Relaxed structures from a DFT study of Se on O's site in SiO2 (P3221)

They can include metastable forms and reference structures, such as a clean host or a free molecule. Learned potentials proposed many of the starting structures, and made any amorphous part.

A periodic cell (O107SeSi54, charge -2), relaxed in r2SCAN:
162
Lattice="7.3794 -4.2605 -10.8317 0 8.521 -10.8317 7.3794 4.2605 10.8317" pbc="T T T"
O 5.807 5.208 -18.94
O 8.776 5.365 -17.372
O 5.738 3.658 -16.868
Si 6.24 2.276 -16.245
O 7.713 2.487 -15.618
O 7.567 5.98 -15.116
Si 11.049 6.361 -14.486
Si 8.697 1.998 -14.438
Si 6.149 6.249 -14.384
O 10.529 4.968 -13.865
O 8.168 0.629 -13.78
O 5.719 4.833 -13.734
O 8.755 3.128 -13.282
O 11.208 7.444 -13.291
O 6.364 7.32 -13.184
Si 9.678 4.299 -12.673
Si 7.233 0.003 -12.616
Si 4.726 4.241 -12.613
O 6.289 1.145 -11.985
O 3.807 5.406 -11.988
O 8.754 5.409 -11.961
O 10.693 3.679 -11.584
O 8.181 -0.611 -11.468
O 3.235 7.908 -11.469
O 13.103 7.923 -11.48
O 5.629 3.618 -11.427
O 8.226 7.934 -11.439
Si 8.68 -1.999 -10.796
Si 6.125 2.222 -10.789
Si 3.766 6.529 -10.832
Si 8.713 6.536 -10.802
O 10.176 6.75 -10.169
O 5.235 6.767 -10.204
O 7.549 2.481 -10.085
O 10.09 1.804 -9.834
O 5.035 1.684 -9.731
O 7.693 6.033 -9.652
O 12.655 6.039 -9.663
O 7.697 -2.487 -9.632
O 2.79 6.031 -9.643
Si 3.578 2.039 -9.096
Si 8.69 1.98 -9.051
Si 1.309 6.25 -9.05
Si 6.223 6.263 -9.027
Si 11.218 6.339 -9.002
Si 6.326 -1.918 -8.835
O 8.176 9.123 -8.45
O 8.326 0.543 -8.448
O 5.681 4.885 -8.394
O 3.245 9.146 -8.393
O 10.712 4.983 -8.292
O 11.346 7.54 -7.952
O 3.831 3.082 -7.875
O 8.863 3.14 -7.933
O 1.351 7.392 -7.908
O 6.298 7.384 -7.868
Si 7.152 -0.1 -7.454
Se 4.61 -0.605 -7.303
Si 7.252 8.543 -7.262
Si 4.754 4.228 -7.237
Si 9.727 4.287 -7.22
Si 2.304 8.511 -7.241
Si 12.18 8.669 -7.133
O 6.657 1.364 -6.793
O 11.213 1.15 -6.559
O 3.786 5.356 -6.6
O 8.744 5.403 -6.589
O 13.672 5.413 -6.577
O 6.303 9.675 -6.615
O 11.083 9.531 -6.352
O 7.943 -0.712 -6.139
O 5.699 3.665 -6.056
O 3.25 7.858 -6.103
O 8.189 7.92 -6.1
O 0.787 3.674 -6.029
O 10.624 3.656 -6.034
Si 6.308 2.258 -5.517
Si 8.563 -2 -5.434
Si 3.629 -1.926 -5.362
Si 1.323 2.255 -5.439
Si 11.145 2.271 -5.395
Si 3.76 6.481 -5.446
Si 8.717 6.55 -5.445
O 2.787 2.495 -4.797
O 12.611 2.512 -4.768
O 5.239 6.689 -4.839
O 10.19 6.736 -4.824
O 9.984 -1.624 -4.745
O 7.67 2.577 -4.694
O 5.041 -1.702 -4.537
O 5.247 1.647 -4.433
O 5.076 10.322 -4.373
O 7.728 6.098 -4.251
O 10.141 1.784 -4.227
O 2.784 6.025 -4.239
O 12.634 6.026 -4.232
O 10.139 10.129 -4.118
Si 3.837 1.955 -3.697
Si 6.246 6.267 -3.65
Si 8.684 2.032 -3.57
Si 13.63 2.016 -3.612
Si 11.158 6.256 -3.622
Si 8.687 10.509 -3.591
O 13.102 0.627 -2.985
O 5.827 4.87 -2.976
O 10.628 4.871 -2.989
O 3.297 0.639 -2.941
O 8.164 0.637 -2.945
O 8.108 9.147 -2.929
O 3.976 3.107 -2.561
O 6.194 7.411 -2.511
O 8.74 11.673 -2.453
O 8.784 3.125 -2.382
O 13.674 3.129 -2.441
O 11.18 7.362 -2.446
Si 4.849 4.249 -1.851
Si 2.316 0.02 -1.817
Si 7.259 -0.007 -1.77
Si 12.171 0.046 -1.8
Si 9.733 4.282 -1.773
Si 7.122 8.542 -1.832
O 1.389 1.162 -1.154
O 3.914 5.416 -1.241
O 8.809 5.453 -1.156
O 6.178 9.695 -1.214
O 6.296 1.122 -1.136
O 11.302 1.217 -1.127
O 5.729 3.633 -0.646
O 10.699 3.691 -0.63
O 7.993 7.919 -0.638
Si 3.787 6.548 -0.088
Si 6.258 2.26 0.014
Si 8.656 6.587 -0.013
Si 6.235 10.791 -0.03
Si 11.258 2.335 0.061
O 2.796 2.507 0.622
O 7.728 2.491 0.615
O 5.197 6.812 0.64
O 10.097 7.04 0.558
O 7.721 10.962 0.567
O 12.725 2.592 0.666
O 7.641 6.044 1.118
O 5.252 1.784 1.189
O 10.198 1.795 1.16
Si 3.775 2.011 1.803
Si 8.733 2.02 1.805
Si 6.21 6.288 1.789
O 10.039 5.083 2.172
O 5.648 4.91 2.41
O 8.163 9.143 2.45
O 3.833 3.117 2.983
O 8.725 3.081 2.994
O 6.296 7.386 2.976
Si 4.766 4.278 3.602
Si 7.237 8.525 3.626
Si 9.722 4.233 3.651
O 8.728 5.456 4.209
O 5.737 3.671 4.736
O 9.904 3.535 5.224
Si 6.199 2.266 5.39
O 7.587 2.434 6.144
O 7.709 6.059 6.594

A periodic cell (O107SeSi54, charge -2), relaxed in r2SCAN:
162
Lattice="7.3794 -4.2605 -10.8317 0 8.521 -10.8317 7.3794 4.2605 10.8317" pbc="T T T"
O 8.769 5.49 -17.524
O 5.63 3.659 -16.938
Si 6.218 2.315 -16.285
O 7.664 2.675 -15.664
O 7.625 6.132 -15.245
Si 8.596 2.028 -14.505
Si 11.13 6.145 -14.454
Si 6.214 6.254 -14.483
O 7.902 0.667 -14.027
O 5.832 4.846 -13.782
O 10.62 4.77 -13.779
O 8.722 3.051 -13.26
O 11.187 7.274 -13.3
O 6.298 7.375 -13.321
Si 7.126 -0.039 -12.781
Si 4.883 4.211 -12.629
Si 9.668 4.182 -12.604
O 6.187 1.041 -12.025
O 3.937 5.349 -11.984
O 8.738 5.37 -12.023
O 8.239 -0.696 -11.885
O 5.816 3.551 -11.484
O 3.294 7.879 -11.494
O 8.175 7.883 -11.533
O 12.992 7.859 -11.478
O 10.556 3.585 -11.403
Si 3.787 6.504 -10.859
Si 8.687 6.504 -10.872
Si 6.256 2.122 -10.82
Si 13.545 6.502 -10.805
Si 11.115 2.218 -10.729
Si 8.759 -1.639 -10.629
O 7.703 2.145 -10.158
O 5.23 6.741 -10.178
O 10.149 6.746 -10.241
O 7.772 -2.625 -9.674
O 5.149 1.755 -9.693
O 2.748 5.998 -9.722
O 7.695 6.037 -9.686
O 12.571 6.001 -9.618
O 8.631 -0.291 -9.547
O 10.238 1.661 -9.532
Si 6.267 -2.474 -9.185
Si 1.307 6.266 -9.053
Si 8.663 1.335 -9.036
Si 3.749 2.051 -8.982
Si 11.08 6.198 -9.028
Si 6.245 6.266 -9.023
O 10.527 4.808 -8.466
O 13.004 8.942 -8.532
O 3.334 9.087 -8.404
O 8.225 9.131 -8.416
O 5.741 4.899 -8.339
O 8.754 2.88 -7.937
O 1.39 7.398 -7.902
O 6.312 7.416 -7.89
O 3.9 3.132 -7.789
O 11.102 7.304 -7.843
Se 5.78 -0.947 -7.691
Si 9.595 4.072 -7.341
Si 12.064 8.481 -7.293
Si 2.314 8.563 -7.269
Si 7.542 0.397 -7.239
Si 4.782 4.328 -7.172
Si 7.299 8.512 -7.242
O 11.132 1.04 -6.583
O 8.716 5.264 -6.621
O 13.715 5.437 -6.591
O 3.795 5.493 -6.642
O 11.133 9.626 -6.622
O 6.41 9.66 -6.551
O 6.564 1.418 -6.399
O 10.63 3.596 -6.158
O 8.422 -0.444 -6.11
O 8.234 7.815 -6.132
O 0.787 3.639 -6.046
O 3.179 7.959 -6.031
O 5.654 3.831 -5.908
Si 8.709 -1.911 -5.521
Si 11.092 2.219 -5.483
Si 8.686 6.404 -5.484
Si 3.674 -2.051 -5.431
Si 1.269 2.25 -5.376
Si 3.702 6.559 -5.427
Si 6.27 2.48 -5.262
O 12.578 2.391 -4.878
O 10.147 -1.866 -4.785
O 2.739 2.475 -4.761
O 10.12 6.653 -4.778
O 5.152 6.762 -4.753
O 5.085 -1.831 -4.703
O 7.657 2.82 -4.514
O 10.095 1.805 -4.276
O 2.678 6.009 -4.303
O 7.633 6.005 -4.319
O 12.615 6.028 -4.294
O 5.212 10.174 -4.268
O 10.044 10.228 -4.273
O 5.222 1.855 -4.198
Si 3.744 2.025 -3.569
Si 13.525 1.956 -3.644
Si 11.167 6.24 -3.623
Si 6.2 6.252 -3.63
Si 8.696 2.081 -3.53
Si 8.659 10.593 -3.534
O 13.004 0.576 -2.984
O 8.127 0.667 -3
O 3.255 0.65 -2.916
O 5.709 4.886 -2.936
O 10.68 4.867 -2.93
O 8.13 9.212 -2.885
O 13.472 3.128 -2.55
O 6.3 7.383 -2.482
O 11.279 7.383 -2.484
O 3.802 3.178 -2.439
O 8.767 11.72 -2.396
O 8.877 3.075 -2.275
Si 12.069 -0.061 -1.829
Si 7.22 -0.001 -1.842
Si 4.768 4.266 -1.768
Si 7.185 8.526 -1.78
Si 2.288 0.122 -1.696
Si 9.801 4.265 -1.718
O 6.284 1.118 -1.162
O 11.043 1.051 -1.246
O 3.862 5.418 -1.119
O 8.87 5.415 -1.082
O 6.206 9.623 -1.123
O 1.438 1.244 -1.003
O 5.73 3.617 -0.634
O 10.765 3.634 -0.59
O 8.108 7.889 -0.618
Si 11.191 2.164 -0.07
Si 6.283 2.241 0
Si 8.689 6.548 0.055
O 12.735 2.161 0.344
O 3.007 2.394 0.502
O 7.789 2.462 0.551
O 7.638 10.989 0.639
O 5.235 6.775 0.661
O 10.109 6.89 0.731
O 10.236 1.771 1.183
O 7.678 6.001 1.191
O 5.396 1.734 1.25
Si 3.867 1.943 1.76
Si 8.745 1.993 1.768
Si 6.216 6.26 1.831
O 5.707 4.882 2.494
O 10.506 4.97 2.487
O 8.195 9.142 2.456
O 8.72 3.127 2.918
O 3.877 3.038 2.955
O 6.306 7.393 2.98
Si 4.747 4.212 3.612
Si 9.609 4.271 3.627
Si 7.25 8.531 3.615
O 8.651 5.38 4.296
O 5.665 3.605 4.801
O 10.495 3.604 4.8
Si 6.226 2.241 5.446
O 7.628 2.572 6.153
O 7.641 6.026 6.619

A periodic cell (O47SeSi24, charge -2), relaxed in r2SCAN:
72
Lattice="-4.9196 -8.521 0 -9.8392 0 0 0 0 -10.8317" pbc="T T T"
Si -8.374 -6.209 -10.701
Si -6.154 -2.139 -10.747
O -11.885 -6.291 -10.385
O -9.507 -1.665 -10.18
O -6.89 -5.992 -10.145
O -4.753 -1.755 -10.058
O -2.205 -2.462 -9.883
O -4.545 -6.941 -9.728
O -7.211 -2.687 -9.648
O -9.434 -6.628 -9.539
Si -10.98 -6.561 -9.076
Si -8.632 -2.295 -8.969
Si -3.57 -2.241 -9.042
Si -5.824 -6.25 -8.834
O -3.941 -3.675 -8.451
O -11.432 -7.954 -8.388
O -9.56 -3.469 -8.376
O -6.371 -7.679 -8.142
O -11.216 -5.385 -7.995
O -3.323 -1.028 -8.01
O -8.37 -1.203 -7.818
Si -5.066 -4.401 -7.424
Si -7.449 -8.399 -7.191
Se -7.324 -4.916 -7.246
Si -10.401 -4.232 -7.208
Si -7.452 -0.027 -7.211
O -5.439 -2.85 -6.743
O -13.332 -7.435 -6.575
O -11.353 -3.086 -6.57
O -8.562 -7.457 -6.502
O -4.178 -4.969 -6.125
O -6.528 -0.584 -6.016
O -1.701 -0.571 -5.965
O -9.762 -4.936 -5.899
Si -8.64 -6.124 -5.528
Si -5.922 -1.997 -5.505
Si -3.725 -6.326 -5.423
Si -1.286 -2.006 -5.386
O -9.583 -1.976 -4.897
O -12.213 -6.117 -4.566
O -4.664 -1.651 -4.552
O -7.365 -5.87 -4.512
O -7.061 -2.668 -4.541
O -4.874 -6.86 -4.413
O -9.622 -6.811 -4.341
O -2.183 -2.413 -4.102
Si -8.468 -2.395 -3.806
Si -10.994 -6.555 -3.594
Si -6.235 -6.533 -3.617
Si -3.652 -2.237 -3.463
O -6.769 -7.932 -3.011
O -8.909 -3.718 -3
O -4.153 -3.671 -2.921
O -11.371 -7.941 -2.845
O -8.357 -1.196 -2.723
O -10.846 -5.397 -2.454
O -5.934 -5.526 -2.385
O -3.587 -1.206 -2.215
Si -7.517 -0.117 -1.871
Si -9.859 -4.293 -1.823
Si -7.55 -8.514 -1.735
Si -5.017 -4.375 -1.749
O -13.437 -7.524 -1.281
O -10.741 -3.086 -1.213
O -8.422 -7.396 -0.985
O -5.959 -3.272 -1.048
O -4.013 -5.006 -0.666
O -1.524 -0.566 -0.72
O -8.936 -4.886 -0.632
O -6.741 -0.826 -0.644
Si -13.422 -6.447 -0.057
Si -10.915 -1.959 -0.066

A periodic cell (O47SeSi24, charge +2), relaxed in HSE06:
72
Lattice="-4.9196 -8.521 0 -9.8392 0 0 0 0 -10.8317" pbc="T T T"
Si -3.651 -6.182 -10.82
Si -10.864 -2.126 -10.743
O -7.121 -6.229 -10.53
O -4.519 -1.7 -10.326
O -12.014 -6.006 -10.219
O -9.485 -2.074 -9.882
O -9.543 -6.84 -9.776
O -6.884 -2.577 -9.743
O -2.138 -2.65 -9.708
O -4.678 -6.423 -9.556
Si -6.226 -6.577 -9.289
Si -10.956 -6.468 -9.105
Si -3.567 -2.222 -9.146
Si -8.23 -2.302 -8.95
O -4.193 -3.552 -8.442
O -6.582 -7.77 -8.313
O -11.461 -7.741 -8.277
O -10.731 -5.199 -8.118
O -8.415 -3.834 -8.091
O -3.461 -1.109 -7.991
O -8.134 -1.226 -7.786
Se -6.991 -5.003 -7.608
Si -7.552 -8.506 -7.219
Si -9.881 -4.291 -7.151
Si -12.369 -8.423 -7.142
Si -5.014 -3.852 -7.127
O -10.61 -2.936 -6.778
O -13.527 -7.417 -6.661
O -8.575 -7.462 -6.545
O -5.665 -2.613 -6.425
O -4.392 -4.978 -6.216
O -1.659 -0.58 -6.096
O -9.261 -5.022 -5.89
O -6.559 -0.295 -5.855
Si -3.775 -6.307 -5.495
Si -10.94 -1.962 -5.499
Si -8.719 -6.443 -5.291
Si -5.987 -1.631 -5.168
O -12.157 -5.996 -4.901
O -9.583 -1.683 -4.702
O -7.281 -6.21 -4.633
O -2.24 -2.647 -4.589
O -4.588 -1.422 -4.416
O -4.756 -6.778 -4.332
O -9.782 -6.922 -4.206
O -7.083 -2.322 -4.224
Si -11.234 -6.48 -3.658
Si -6.148 -6.597 -3.553
Si -3.504 -2.338 -3.627
Si -8.558 -2.214 -3.571
O -4.172 -3.737 -3.187
O -9.023 -3.671 -3.072
O -11.849 -7.763 -2.918
O -6.468 -7.993 -2.832
O -11.098 -5.251 -2.63
O -6.046 -5.414 -2.468
O -3.066 -1.547 -2.308
O -8.56 -1.196 -2.32
Si -9.99 -4.307 -1.952
Si -5.051 -4.27 -1.937
Si -12.6 -8.514 -1.715
Si -2.406 -0.221 -1.701
O -5.915 -3.06 -1.307
O -8.525 -7.774 -1.21
O -10.72 -3.14 -1.132
O -13.562 -7.483 -0.93
O -9.102 -5.17 -0.929
O -4.09 -4.86 -0.775
O -6.613 -0.597 -0.654
O -1.455 -0.659 -0.449
Si -8.635 -6.516 -0.234
Si -5.97 -1.972 -0.132

A periodic cell (O47SeSi24, charge +1, net moment 1 μB), relaxed in HSE06:
72
Lattice="-4.9196 -8.521 0 -9.8392 0 0 0 0 -10.8317" pbc="T T T"
Si -6.099 -2.069 -10.814
O -7.02 -6.264 -10.42
O -11.956 -6.064 -10.279
O -4.634 -1.825 -10.193
O -9.49 -1.686 -10.145
O -2.115 -2.477 -9.762
O -4.547 -6.778 -9.661
O -9.491 -6.718 -9.668
O -7.075 -2.569 -9.614
Si -6.072 -6.763 -9.237
Si -10.977 -6.5 -9.073
Si -3.551 -2.261 -9.096
Si -8.519 -2.212 -8.976
O -6.529 -8.037 -8.399
O -11.471 -7.867 -8.385
O -3.976 -3.672 -8.401
O -9.096 -3.564 -8.314
O -10.981 -5.343 -7.954
O -3.521 -1.173 -7.907
O -8.379 -1.109 -7.81
Se -6.689 -5.137 -7.746
Si -12.414 -8.429 -7.205
Si -10.074 -4.243 -7.219
Si -2.607 -0.053 -7.22
Si -4.834 -3.99 -7.097
O -8.452 -7.391 -6.636
O -13.393 -7.277 -6.639
O -11.021 -3.125 -6.568
O -5.643 -2.739 -6.553
O -9.191 -4.939 -6.059
O -4.096 -4.822 -5.971
O -1.709 -0.632 -6.025
O -6.589 -0.409 -5.961
Si -8.611 -6.308 -5.433
Si -3.625 -6.264 -5.387
Si -1.202 -2.024 -5.387
Si -6.001 -1.757 -5.317
O -7.147 -6.025 -4.809
O -9.574 -1.803 -4.779
O -12.038 -6.05 -4.699
O -4.623 -1.513 -4.541
O -7.077 -2.462 -4.352
O -9.582 -6.84 -4.276
O -4.701 -6.79 -4.318
O -2.216 -2.536 -4.248
Si -8.521 -2.281 -3.656
Si -11 -6.548 -3.571
Si -6.145 -6.548 -3.646
Si -3.624 -2.269 -3.521
O -6.682 -7.929 -3.016
O -8.976 -3.691 -3.027
O -4.229 -3.671 -3.017
O -11.497 -7.923 -2.905
O -6.052 -5.449 -2.473
O -8.454 -1.183 -2.48
O -10.883 -5.394 -2.45
O -3.435 -1.314 -2.249
Si -9.915 -4.257 -1.845
Si -5.115 -4.311 -1.83
Si -7.536 -0.059 -1.792
Si -2.593 -0.037 -1.785
O -8.578 -7.487 -1.216
O -13.418 -7.447 -1.174
O -10.777 -3.06 -1.197
O -6.044 -3.197 -1.131
O -8.989 -4.912 -0.692
O -4.147 -4.934 -0.692
O -6.641 -0.694 -0.61
O -1.57 -0.531 -0.629
Si -13.421 -6.294 -0.057
Si -8.564 -6.337 -0.098
Si -10.905 -1.949 -0.038

A periodic cell (O47SeSi24), relaxed in HSE06:
72
Lattice="-4.9196 -8.521 0 -9.8392 0 0 0 0 -10.8317" pbc="T T T"
Si -6.085 -2.045 -10.806
O -6.992 -6.369 -10.464
O -11.955 -6.088 -10.282
O -4.625 -1.814 -10.172
O -9.502 -1.646 -10.147
O -2.12 -2.486 -9.758
O -9.489 -6.737 -9.681
O -4.55 -6.797 -9.644
O -7.099 -2.485 -9.636
Si -6.083 -6.718 -9.173
Si -10.968 -6.51 -9.079
Si -3.551 -2.279 -9.066
Si -8.533 -2.179 -8.975
O -6.543 -8.086 -8.452
O -11.464 -7.869 -8.376
O -3.956 -3.688 -8.392
O -9.155 -3.514 -8.336
O -10.971 -5.345 -7.971
O -3.514 -1.188 -7.882
Se -6.677 -5.157 -7.755
O -8.398 -1.084 -7.799
Si -12.416 -8.418 -7.194
Si -10.076 -4.237 -7.233
Si -2.586 -0.047 -7.239
Si -4.902 -4.056 -7.143
O -8.462 -7.43 -6.615
O -13.373 -7.254 -6.624
O -11.032 -3.14 -6.555
O -5.638 -2.748 -6.57
O -9.202 -4.936 -6.072
O -4.051 -4.763 -5.978
O -1.684 -0.629 -6.037
O -6.594 -0.421 -5.959
Si -8.602 -6.303 -5.457
Si -3.642 -6.209 -5.398
Si -1.205 -2.024 -5.394
Si -5.998 -1.783 -5.346
O -9.578 -1.815 -4.77
O -12.064 -6.017 -4.678
O -7.201 -6.009 -4.728
O -4.638 -1.525 -4.537
O -7.077 -2.472 -4.364
O -9.609 -6.833 -4.317
O -4.722 -6.753 -4.334
O -2.216 -2.525 -4.247
Si -8.512 -2.284 -3.658
Si -11.004 -6.531 -3.586
Si -6.154 -6.536 -3.631
Si -3.631 -2.277 -3.53
O -6.66 -7.933 -3.002
O -8.961 -3.685 -3.008
O -4.22 -3.678 -3.001
O -11.505 -7.904 -2.919
O -8.437 -1.179 -2.487
O -10.863 -5.391 -2.449
O -6.043 -5.448 -2.445
O -3.444 -1.317 -2.264
Si -9.891 -4.268 -1.827
Si -5.104 -4.312 -1.806
Si -7.526 -0.047 -1.799
Si -2.602 -0.041 -1.793
O -13.418 -7.451 -1.169
O -8.605 -7.498 -1.244
O -10.754 -3.077 -1.17
O -6.023 -3.186 -1.116
O -8.958 -4.935 -0.69
O -4.135 -4.942 -0.677
O -6.597 -0.673 -0.643
O -1.589 -0.557 -0.647
Si -8.533 -6.368 -0.098
Si -13.438 -6.312 -0.03
Si -10.912 -1.95 -0.025

A periodic cell (O47SeSi24, charge -1, net moment 1 μB), relaxed in HSE06:
72
Lattice="-4.9196 -8.521 0 -9.8392 0 0 0 0 -10.8317" pbc="T T T"
Si -10.972 -2.062 -10.772
Si -6.044 -2.032 -10.819
O -6.825 -6.356 -10.488
O -11.781 -6.018 -10.397
O -4.607 -1.728 -10.159
O -9.532 -1.8 -10.11
O -9.376 -6.666 -9.681
O -7.058 -2.498 -9.657
O -4.401 -6.348 -9.605
O -2.18 -2.531 -9.638
Si -5.906 -7.083 -9.268
Si -10.87 -6.446 -9.139
Si -3.646 -2.317 -8.997
Si -8.479 -2.203 -8.965
O -7.127 -8.162 -8.664
O -4.203 -3.732 -8.478
O -11.414 -7.795 -8.436
O -8.955 -3.534 -8.211
O -10.899 -5.281 -8.025
O -8.375 -1.003 -7.896
O -3.677 -1.399 -7.668
Se -6.555 -5.65 -7.575
Si -12.379 -8.359 -7.27
Si -2.778 -0.113 -7.26
Si -9.988 -4.246 -7.208
Si -5.045 -4.172 -7.17
O -13.286 -7.195 -6.639
O -10.941 -3.119 -6.577
O -5.889 -2.923 -6.565
O -8.629 -7.558 -6.492
O -1.667 -0.597 -6.168
O -6.592 -0.454 -6.056
O -9.23 -4.999 -6.006
O -4.009 -4.687 -6.022
Si -1.189 -1.961 -5.467
Si -8.657 -6.379 -5.396
Si -3.64 -6.141 -5.434
Si -6.073 -1.83 -5.412
O -9.593 -1.722 -4.774
O -4.659 -1.552 -4.706
O -7.289 -6.071 -4.611
O -12.096 -5.947 -4.636
O -4.746 -6.714 -4.407
O -9.676 -6.889 -4.257
O -2.216 -2.454 -4.329
O -7.12 -2.374 -4.3
Si -3.653 -2.226 -3.654
Si -11.062 -6.533 -3.554
Si -6.133 -6.543 -3.61
Si -8.575 -2.219 -3.627
O -4.252 -3.618 -3.13
O -9.056 -3.621 -3
O -6.547 -7.951 -2.936
O -11.628 -7.898 -2.93
O -5.971 -5.432 -2.452
O -10.845 -5.435 -2.399
O -3.501 -1.236 -2.405
O -8.536 -1.149 -2.419
Si -5.019 -4.274 -1.87
Si -9.874 -4.309 -1.783
Si -2.578 -0.073 -1.796
Si -7.591 -0.026 -1.755
O -8.528 -7.51 -1.206
O -13.422 -7.422 -1.069
O -5.928 -3.177 -1.117
O -10.807 -3.226 -1.046
O -3.895 -4.839 -0.876
O -8.822 -4.949 -0.744
O -6.604 -0.686 -0.667
O -1.632 -0.725 -0.672
Si -8.364 -6.357 -0.075
Si -13.321 -6.161 -0.044

A periodic cell (O47SeSi24, charge +1, net moment 1 μB), relaxed in DD-RSH-CAM:
72
Lattice="-4.9196 -8.521 0 -9.8392 0 0 0 0 -10.8317" pbc="T T T"
Si -6.114 -2.103 -10.815
O -7.074 -6.298 -10.382
O -12.014 -6.069 -10.231
O -4.695 -1.852 -10.143
O -9.551 -1.704 -10.09
O -2.179 -2.447 -9.817
O -4.597 -6.776 -9.706
O -9.552 -6.709 -9.726
O -7.136 -2.554 -9.664
Si -6.091 -6.761 -9.246
Si -10.991 -6.467 -9.077
Si -3.57 -2.238 -9.098
Si -8.53 -2.186 -8.971
O -6.519 -7.993 -8.367
O -11.456 -7.793 -8.335
O -3.943 -3.614 -8.349
O -9.072 -3.499 -8.25
O -10.926 -5.288 -8.012
O -3.497 -1.121 -7.963
O -8.328 -1.06 -7.864
Se -6.638 -5.103 -7.782
Si -12.384 -8.421 -7.205
Si -10.041 -4.24 -7.218
Si -2.588 -0.054 -7.23
Si -4.781 -3.983 -7.074
O -8.402 -7.419 -6.596
O -13.354 -7.317 -6.587
O -10.986 -3.177 -6.518
O -5.576 -2.772 -6.481
O -9.177 -4.993 -6.108
O -1.707 -0.695 -6.082
O -4.06 -4.873 -6.012
O -6.564 -0.458 -6.009
Si -8.624 -6.328 -5.438
Si -3.64 -6.289 -5.377
Si -1.232 -2.052 -5.393
Si -6.015 -1.773 -5.311
O -7.209 -6.041 -4.759
O -9.654 -1.817 -4.721
O -12.101 -6.084 -4.638
O -4.705 -1.514 -4.461
O -4.765 -6.767 -4.366
O -7.148 -2.439 -4.417
O -9.639 -6.824 -4.328
O -2.301 -2.52 -4.314
Si -8.543 -2.25 -3.664
Si -11.006 -6.524 -3.568
Si -6.165 -6.523 -3.646
Si -3.647 -2.246 -3.517
O -6.666 -7.876 -2.972
O -8.959 -3.623 -2.976
O -4.225 -3.622 -2.968
O -11.461 -7.863 -2.845
O -6.022 -5.412 -2.517
O -10.837 -5.344 -2.507
O -8.405 -1.128 -2.544
O -3.379 -1.288 -2.291
Si -9.884 -4.254 -1.844
Si -5.094 -4.32 -1.828
Si -7.498 -0.059 -1.796
Si -2.559 -0.038 -1.785
O -8.541 -7.533 -1.181
O -13.365 -7.495 -1.121
O -6.005 -3.252 -1.078
O -10.727 -3.095 -1.143
O -8.973 -4.977 -0.748
O -4.137 -5.004 -0.747
O -6.623 -0.765 -0.666
O -1.542 -0.573 -0.67
Si -8.58 -6.369 -0.106
Si -13.434 -6.324 -0.056
Si -10.917 -1.967 -0.034

A periodic cell (O47SeSi24), relaxed in DD-RSH-CAM:
72
Lattice="-4.9196 -8.521 0 -9.8392 0 0 0 0 -10.8317" pbc="T T T"
Si -6.103 -2.082 -10.809
O -7.046 -6.394 -10.413
O -12.01 -6.094 -10.235
O -4.691 -1.845 -10.118
O -9.57 -1.658 -10.09
O -2.187 -2.454 -9.812
O -4.596 -6.792 -9.688
O -9.547 -6.725 -9.736
O -7.168 -2.468 -9.694
Si -6.094 -6.713 -9.176
Si -10.981 -6.477 -9.082
Si -3.572 -2.255 -9.066
Si -8.548 -2.151 -8.973
O -6.528 -8.043 -8.415
O -11.446 -7.795 -8.326
O -3.923 -3.631 -8.342
O -9.129 -3.45 -8.271
O -10.916 -5.289 -8.03
O -3.496 -1.138 -7.934
O -8.347 -1.034 -7.853
Se -6.647 -5.108 -7.785
Si -12.384 -8.41 -7.194
Si -10.042 -4.233 -7.233
Si -2.567 -0.052 -7.244
Si -4.853 -4.054 -7.125
O -8.402 -7.451 -6.578
O -13.332 -7.293 -6.571
O -10.993 -3.193 -6.504
O -5.572 -2.788 -6.5
O -9.184 -4.99 -6.126
O -1.681 -0.698 -6.09
O -4.017 -4.818 -6.017
O -6.571 -0.473 -6.006
Si -8.614 -6.322 -5.462
Si -3.654 -6.236 -5.388
Si -1.234 -2.057 -5.396
Si -6.014 -1.806 -5.342
O -7.26 -6.024 -4.687
O -9.656 -1.834 -4.71
O -12.127 -6.048 -4.612
O -4.722 -1.535 -4.465
O -9.668 -6.816 -4.373
O -4.787 -6.73 -4.385
O -7.149 -2.455 -4.428
O -2.302 -2.513 -4.311
Si -8.532 -2.256 -3.664
Si -11.009 -6.506 -3.583
Si -6.173 -6.51 -3.636
Si -3.657 -2.255 -3.527
O -6.647 -7.875 -2.962
O -8.94 -3.617 -2.952
O -4.214 -3.629 -2.951
O -11.465 -7.844 -2.86
O -8.385 -1.125 -2.552
O -6.016 -5.41 -2.495
O -10.811 -5.342 -2.507
O -3.395 -1.281 -2.314
Si -9.86 -4.263 -1.823
Si -5.084 -4.324 -1.806
Si -7.483 -0.049 -1.805
Si -2.57 -0.038 -1.795
O -8.567 -7.539 -1.209
O -13.362 -7.506 -1.115
O -5.985 -3.245 -1.061
O -10.708 -3.115 -1.111
O -8.944 -4.994 -0.739
O -4.126 -5.016 -0.735
O -6.571 -0.746 -0.704
O -1.562 -0.599 -0.692
Si -8.549 -6.395 -0.102
Si -13.448 -6.344 -0.032
Si -10.928 -1.966 -0.022
